Relaxed structures: V2O5

Films of V2O5 with (100) faces were cut to different thicknesses. Each has the bulk's composition, and bare surfaces. The in-plane lattice was held at the bulk's, and all atoms relaxed.

V2O5 (Pmmn), relaxed in LDA (CP2K) (doubtful: it relaxed to a cell whose proportions differ from the given one's by over 8%):
{"group": "Pmmn", "origin": 2, "cell": {"a": 3.522, "b": 11.624, "c": 3.984}, "sites": [["O", "2a", 0.25, 0.25, 0.0096], ["O", "4e", 0.25, 0.1016, 0.5029], ["O", "4e", 0.25, 0.568, 0.9977], ["V", "4e", 0.25, 0.102, 0.1041]]}

The (100) surface of V2O5 (Pmmn), 3.5 Å film, relaxed in r2SCAN (our DFT code):
14
Lattice="11.5189 0 0 0 4.3763 0 0 0 14.7685" pbc="T T F"
O 2.825 4.365 6.166
O 8.694 4.365 6.166
V 4.095 0.486 7.327
V 7.424 0.486 7.327
O 4.227 2.058 7.307
O 7.292 2.058 7.307
O 5.759 4.243 7.282
V 1.665 3.89 7.441
V 9.854 3.89 7.441
O 0 0.133 7.487
O 1.533 2.319 7.462
O 9.986 2.319 7.462
O 2.934 0.011 8.603
O 8.584 0.011 8.603

The (100) surface of V2O5 (Pmmn), 3.5 Å film, relaxed in PBEsol (our DFT code):
14
Lattice="11.5128 0 0 0 4.3675 0 0 0 14.7685" pbc="T T F"
O 2.809 4.351 6.167
O 8.704 4.351 6.167
V 4.091 0.479 7.312
V 7.422 0.479 7.312
O 4.221 2.056 7.282
O 7.291 2.056 7.282
O 5.756 4.232 7.256
O 0 0.136 7.512
O 1.535 2.312 7.487
O 9.978 2.312 7.487
V 1.665 3.889 7.457
V 9.847 3.889 7.457
O 2.948 0.016 8.602
O 8.565 0.016 8.602

The (100) surface of V2O5 (Pmmn), 3.5 Å film, relaxed in r2SCAN+D3(BJ) (our DFT code):
14
Lattice="11.5391 0 0 0 4.2702 0 0 0 14.7685" pbc="T T F"
O 2.731 4.242 6.174
O 8.808 4.242 6.174
O 5.77 4.143 7.098
V 4.099 0.463 7.227
V 7.44 0.463 7.227
O 4.223 2.035 7.171
O 7.316 2.035 7.171
V 1.67 3.807 7.541
V 9.869 3.807 7.541
O 1.546 2.235 7.597
O 9.993 2.235 7.597
O 0 0.127 7.67
O 3.039 0.028 8.595
O 8.5 0.028 8.595

The (100) surface of V2O5 (Pmmn), 3.5 Å film, relaxed in HSE06 (our DFT code):
14
Lattice="11.3076 0 0 0 4.8198 0 0 0 14.7685" pbc="T T F"
O 2.791 4.783 6.176
O 8.517 4.783 6.176
V 4.019 0.532 7.334
V 7.288 0.532 7.334
O 4.151 2.081 7.281
O 7.157 2.081 7.281
O 5.654 4.666 7.328
O 0 0.153 7.44
V 1.635 4.288 7.434
V 9.673 4.288 7.434
O 1.503 2.739 7.487
O 9.804 2.739 7.487
O 2.863 0.036 8.592
O 8.444 0.036 8.592

The (100) surface of V2O5 (Pmmn), 5.3 Å film, relaxed in r2SCAN (our DFT code):
21
Lattice="11.5189 0 0 0 4.3763 0 0 0 16.537" pbc="T T F"
O 4.02 1.748 5.573
O 7.499 1.748 5.573
O 5.759 4.255 6.58
V 4.167 0.682 6.715
V 7.352 0.682 6.715
O 2.682 4.077 6.85
O 8.837 4.077 6.85
O 4.31 1.552 8.269
O 7.209 1.552 8.269
O 1.604 2.065 8.269
O 9.915 2.065 8.269
V 1.7 3.644 8.269
V 9.819 3.644 8.269
O 0 4.181 8.269
O 2.682 4.077 9.687
O 8.837 4.077 9.687
V 4.167 0.682 9.822
V 7.352 0.682 9.822
O 5.759 4.255 9.957
O 4.02 1.748 10.964
O 7.499 1.748 10.964

The (100) surface of V2O5 (Pmmn), 5.3 Å film, relaxed in PBEsol (our DFT code):
21
Lattice="11.5128 0 0 0 4.3675 0 0 0 16.537" pbc="T T F"
O 4.019 1.745 5.575
O 7.494 1.745 5.575
O 5.756 4.244 6.584
V 4.165 0.676 6.723
V 7.347 0.676 6.723
O 2.678 4.069 6.845
O 8.835 4.069 6.845
O 4.311 1.555 8.269
O 7.202 1.555 8.269
O 1.61 2.06 8.269
O 9.903 2.06 8.269
V 1.703 3.644 8.269
V 9.81 3.644 8.269
O 0 4.171 8.269
O 2.678 4.069 9.692
O 8.835 4.069 9.692
V 4.165 0.676 9.814
V 7.347 0.676 9.814
O 5.756 4.244 9.953
O 4.019 1.745 10.962
O 7.494 1.745 10.962

The (100) surface of V2O5 (Pmmn), 5.3 Å film, relaxed in r2SCAN+D3(BJ) (our DFT code):
21
Lattice="11.5391 0 0 0 4.2702 0 0 0 16.537" pbc="T T F"
O 4.055 1.728 5.569
O 7.484 1.728 5.569
O 5.77 4.122 6.598
V 4.183 0.666 6.718
V 7.356 0.666 6.718
O 2.686 3.975 6.846
O 8.854 3.975 6.846
O 4.324 1.542 8.269
O 7.215 1.542 8.269
O 1.612 1.978 8.269
O 9.928 1.978 8.269
V 1.704 3.558 8.269
V 9.835 3.558 8.269
O 0 4.075 8.269
O 2.686 3.975 9.691
O 8.854 3.975 9.691
V 4.183 0.666 9.819
V 7.356 0.666 9.819
O 5.77 4.122 9.939
O 4.055 1.728 10.968
O 7.484 1.728 10.968

The (100) surface of V2O5 (Pmmn), 5.3 Å film, relaxed in HSE06 (our DFT code):
21
Lattice="11.3076 0 0 0 4.8198 0 0 0 16.537" pbc="T T F"
O 3.817 1.81 5.604
O 7.491 1.81 5.604
O 5.654 0 6.5
V 4.05 0.743 6.706
V 7.257 0.743 6.706
O 2.636 4.5 6.86
O 8.671 4.5 6.86
O 4.189 1.569 8.269
O 7.119 1.569 8.269
O 1.553 2.478 8.269
O 9.755 2.478 8.269
V 1.671 4.029 8.269
V 9.637 4.029 8.269
O 0 4.631 8.269
O 2.636 4.5 9.677
O 8.671 4.5 9.677
V 4.05 0.743 9.831
V 7.257 0.743 9.831
O 5.654 0 10.037
O 3.817 1.81 10.933
O 7.491 1.81 10.933

The (100) surface of V2O5 (Pmmn), 5.3 Å film, relaxed in LDA (CP2K):
21
Lattice="11.6233 0 0 0 3.9826 0 0 0 16.537" pbc="T T F"
O 4.162 1.676 5.586
O 7.462 1.676 5.586
V 4.238 0.605 6.738
V 7.386 0.605 6.738
O 5.812 3.771 6.664
O 2.704 3.703 6.844
O 8.919 3.703 6.844
O 4.369 1.496 8.269
O 7.254 1.496 8.269
O 1.655 1.754 8.269
O 9.969 1.754 8.269
V 1.719 3.351 8.269
V 9.904 3.351 8.269
O 0 3.775 8.269
O 2.704 3.703 9.693
O 8.919 3.703 9.693
V 4.238 0.605 9.8
V 7.386 0.605 9.8
O 5.812 3.771 9.873
O 4.162 1.676 10.951
O 7.462 1.676 10.951

The (100) surface of V2O5 (Pmmn), 7.1 Å film, relaxed in r2SCAN (our DFT code):
28
Lattice="11.5189 0 0 0 4.3763 0 0 0 18.3056" pbc="T T F"
O 5.759 4.242 6.207
O 2.54 4.278 6.427
O 8.979 4.278 6.427
O 4.25 1.986 6.794
O 7.269 1.986 6.794
V 4.195 0.408 6.881
V 7.323 0.408 6.881
O 0 4.261 7.646
V 1.696 3.858 7.949
V 9.823 3.858 7.949
O 1.706 2.284 8.036
O 9.813 2.284 8.036
O 3.97 4.345 8.56
O 7.549 4.345 8.56
O 1.79 0.031 9.745
O 9.729 0.031 9.745
O 4.053 2.092 10.269
O 7.465 2.092 10.269
V 4.063 0.518 10.357
V 7.456 0.518 10.357
O 5.759 0.115 10.66
V 1.564 3.968 11.424
V 9.955 3.968 11.424
O 1.51 2.39 11.512
O 10.009 2.39 11.512
O 3.219 0.098 11.879
O 8.3 0.098 11.879
O 0 0.135 12.098

The (100) surface of V2O5 (Pmmn), 7.1 Å film, relaxed in PBEsol (our DFT code):
28
Lattice="11.5128 0 0 0 4.3675 0 0 0 18.3056" pbc="T T F"
O 5.756 4.213 6.209
O 2.516 4.263 6.404
O 8.996 4.263 6.404
O 4.238 1.97 6.755
O 7.275 1.97 6.755
V 4.178 0.388 6.853
V 7.335 0.388 6.853
O 0 4.263 7.729
O 1.723 2.291 8.045
O 9.79 2.291 8.045
V 1.719 3.87 7.96
V 9.794 3.87 7.96
O 3.914 4.331 8.529
O 7.599 4.331 8.529
O 1.842 0.037 9.777
O 9.67 0.037 9.777
V 4.038 0.497 10.345
V 7.475 0.497 10.345
O 4.033 2.076 10.261
O 7.48 2.076 10.261
O 5.756 0.105 10.576
V 1.579 3.98 11.453
V 9.934 3.98 11.453
O 1.519 2.398 11.55
O 9.994 2.398 11.55
O 3.24 0.105 11.901
O 8.273 0.105 11.901
O 0 0.155 12.097

The (100) surface of V2O5 (Pmmn), 7.1 Å film, relaxed in r2SCAN+D3(BJ) (our DFT code):
28
Lattice="11.5391 0 0 0 4.2702 0 0 0 18.3056" pbc="T T F"
O 5.77 4.151 6.192
O 2.549 4.186 6.428
O 8.991 4.186 6.428
O 4.263 1.979 6.813
O 7.276 1.979 6.813
V 4.209 0.399 6.889
V 7.33 0.399 6.889
O 0 4.166 7.614
V 1.69 3.774 7.94
V 9.849 3.774 7.94
O 1.703 2.198 8.029
O 9.836 2.198 8.029
O 3.992 4.238 8.568
O 7.547 4.238 8.568
O 1.778 0.032 9.737
O 9.761 0.032 9.737
O 4.066 2.072 10.276
O 7.473 2.072 10.276
V 4.08 0.496 10.365
V 7.459 0.496 10.365
O 5.77 0.104 10.692
V 1.561 3.871 11.417
V 9.978 3.871 11.417
O 1.507 2.291 11.493
O 10.033 2.291 11.493
O 3.221 0.084 11.877
O 8.318 0.084 11.877
O 0 0.119 12.113

The (100) surface of V2O5 (Pmmn), 7.1 Å film, relaxed in HSE06 (our DFT code):
28
Lattice="11.3076 0 0 0 4.8198 0 0 0 18.3056" pbc="T T F"
O 5.654 4.582 6.24
O 2.457 4.608 6.417
O 8.85 4.608 6.417
O 4.12 1.929 6.644
O 7.187 1.929 6.644
V 4.083 0.38 6.814
V 7.225 0.38 6.814
O 0 4.658 7.798
V 1.709 4.227 8.002
V 9.599 4.227 8.002
O 1.705 2.682 8.115
O 9.602 2.682 8.115
O 3.821 4.805 8.499
O 7.486 4.805 8.499
O 1.832 0.015 9.807
O 9.475 0.015 9.807
O 3.948 2.138 10.191
O 7.359 2.138 10.191
V 3.945 0.593 10.303
V 7.363 0.593 10.303
O 5.654 0.162 10.508
V 1.571 4.439 11.491
V 9.736 4.439 11.491
O 1.533 2.891 11.662
O 9.774 2.891 11.662
O 3.196 0.212 11.888
O 8.111 0.212 11.888
O 0 0.238 12.065

The (100) surface of V2O5 (Pmmn), 7.1 Å film, relaxed in LDA (CP2K):
28
Lattice="11.6233 0 0 0 3.9826 0 0 0 18.3056" pbc="T T F"
O 5.812 3.86 6.203
O 2.506 3.899 6.404
O 9.117 3.899 6.404
O 4.247 1.912 6.715
O 7.376 1.912 6.715
V 4.204 0.316 6.832
V 7.419 0.316 6.832
O 0 3.898 7.759
V 1.727 3.576 7.962
V 9.896 3.576 7.962
O 1.762 1.983 8.063
O 9.861 1.983 8.063
O 3.922 3.958 8.503
O 7.702 3.958 8.503
O 1.89 0.025 9.803
O 9.733 0.025 9.803
O 4.05 2 10.242
O 7.574 2 10.242
V 4.084 0.407 10.343
V 7.539 0.407 10.343
O 5.812 0.084 10.547
V 1.607 3.666 11.473
V 10.016 3.666 11.473
O 1.565 2.071 11.591
O 10.059 2.071 11.591
O 3.305 0.083 11.901
O 8.318 0.083 11.901
O 0 0.122 12.103

The (100) surface of V2O5 (Pmmn), 8.8 Å film, relaxed in r2SCAN (our DFT code):
35
Lattice="11.5189 0 0 0 4.3763 0 0 0 20.0741" pbc="T T F"
O 5.759 4.209 6.131
O 4.091 1.929 6.325
O 7.427 1.929 6.325
O 2.347 4.24 6.439
O 9.172 4.24 6.439
V 4.071 0.367 6.58
V 7.448 0.367 6.58
O 0 4.361 8.125
V 1.75 3.958 8.166
V 9.769 3.958 8.166
O 3.841 0.09 8.297
O 7.678 0.09 8.297
O 1.75 2.386 8.253
O 9.768 2.386 8.253
O 2.142 0.072 10.037
O 9.377 0.072 10.037
O 5.759 0.209 10.037
V 4.044 0.652 10.037
V 7.475 0.652 10.037
O 4.046 2.224 10.037
O 7.473 2.224 10.037
O 3.841 0.09 11.777
O 7.678 0.09 11.777
O 1.75 2.386 11.821
O 9.768 2.386 11.821
V 1.75 3.958 11.909
V 9.769 3.958 11.909
O 0 4.361 11.949
V 4.071 0.367 13.494
V 7.448 0.367 13.494
O 2.347 4.24 13.635
O 9.172 4.24 13.635
O 4.091 1.929 13.749
O 7.427 1.929 13.749
O 5.759 4.209 13.943

The (100) surface of V2O5 (Pmmn), 8.8 Å film, relaxed in PBEsol (our DFT code):
35
Lattice="11.5128 0 0 0 4.3675 0 0 0 20.0741" pbc="T T F"
O 5.756 4.182 6.146
O 4.083 1.911 6.286
O 7.43 1.911 6.286
O 2.344 4.214 6.441
O 9.169 4.214 6.441
V 4.066 0.351 6.577
V 7.447 0.351 6.577
O 0 4.348 8.127
V 1.752 3.957 8.169
V 9.761 3.957 8.169
O 3.837 0.112 8.297
O 7.676 0.112 8.297
O 1.751 2.38 8.265
O 9.762 2.38 8.265
O 2.143 0.079 10.037
O 9.369 0.079 10.037
O 5.756 0.233 10.037
V 4.038 0.666 10.037
V 7.475 0.666 10.037
O 4.038 2.243 10.037
O 7.475 2.243 10.037
O 3.837 0.112 11.777
O 7.676 0.112 11.777
O 1.751 2.38 11.809
O 9.762 2.38 11.809
V 1.752 3.957 11.905
V 9.761 3.957 11.905
O 0 4.348 11.947
V 4.066 0.351 13.497
V 7.447 0.351 13.497
O 2.344 4.214 13.633
O 9.169 4.214 13.633
O 4.083 1.911 13.788
O 7.43 1.911 13.788
O 5.756 4.182 13.928

The (100) surface of V2O5 (Pmmn), 8.8 Å film, relaxed in r2SCAN+D3(BJ) (our DFT code):
35
Lattice="11.5391 0 0 0 4.2702 0 0 0 20.0741" pbc="T T F"
O 5.77 4.118 6.118
O 4.097 1.924 6.339
O 7.442 1.924 6.339
O 2.34 4.151 6.444
O 9.199 4.151 6.444
V 4.077 0.357 6.58
V 7.462 0.357 6.58
O 0 4.252 8.134
O 1.759 2.289 8.249
O 9.78 2.289 8.249
V 1.75 3.865 8.166
V 9.789 3.865 8.166
O 3.859 0.072 8.292
O 7.68 0.072 8.292
O 2.152 0.067 10.037
O 9.387 0.067 10.037
O 5.77 0.18 10.037
V 4.056 0.618 10.037
V 7.483 0.618 10.037
O 4.062 2.191 10.037
O 7.477 2.191 10.037
O 3.859 0.072 11.782
O 7.68 0.072 11.782
O 1.759 2.289 11.825
O 9.78 2.289 11.825
V 1.75 3.865 11.908
V 9.789 3.865 11.908
O 0 4.252 11.94
V 4.077 0.357 13.494
V 7.462 0.357 13.494
O 2.34 4.151 13.63
O 9.199 4.151 13.63
O 4.097 1.924 13.735
O 7.442 1.924 13.735
O 5.77 4.118 13.956

The (100) surface of V2O5 (Pmmn), 8.8 Å film, relaxed in LDA (CP2K):
35
Lattice="11.6233 0 0 0 3.9826 0 0 0 20.0741" pbc="T T F"
O 5.812 3.855 6.174
O 4.093 1.875 6.293
O 7.53 1.875 6.293
O 2.326 3.881 6.478
O 9.297 3.881 6.478
V 4.092 0.295 6.579
V 7.531 0.295 6.579
V 1.754 3.633 8.175
V 9.869 3.633 8.175
O 0 3.943 8.162
O 3.897 0.072 8.279
O 7.726 0.072 8.279
O 1.797 2.038 8.258
O 9.827 2.038 8.258
O 2.194 0.057 10.037
O 9.429 0.057 10.037
O 5.812 0.161 10.037
V 4.091 0.537 10.037
V 7.532 0.537 10.037
O 4.081 2.122 10.037
O 7.542 2.122 10.037
O 3.897 0.072 11.795
O 7.726 0.072 11.795
O 1.797 2.038 11.816
O 9.827 2.038 11.816
V 1.754 3.633 11.899
V 9.869 3.633 11.899
O 0 3.943 11.912
V 4.092 0.295 13.495
V 7.531 0.295 13.495
O 2.326 3.881 13.596
O 9.297 3.881 13.596
O 4.093 1.875 13.781
O 7.53 1.875 13.781
O 5.812 3.855 13.9
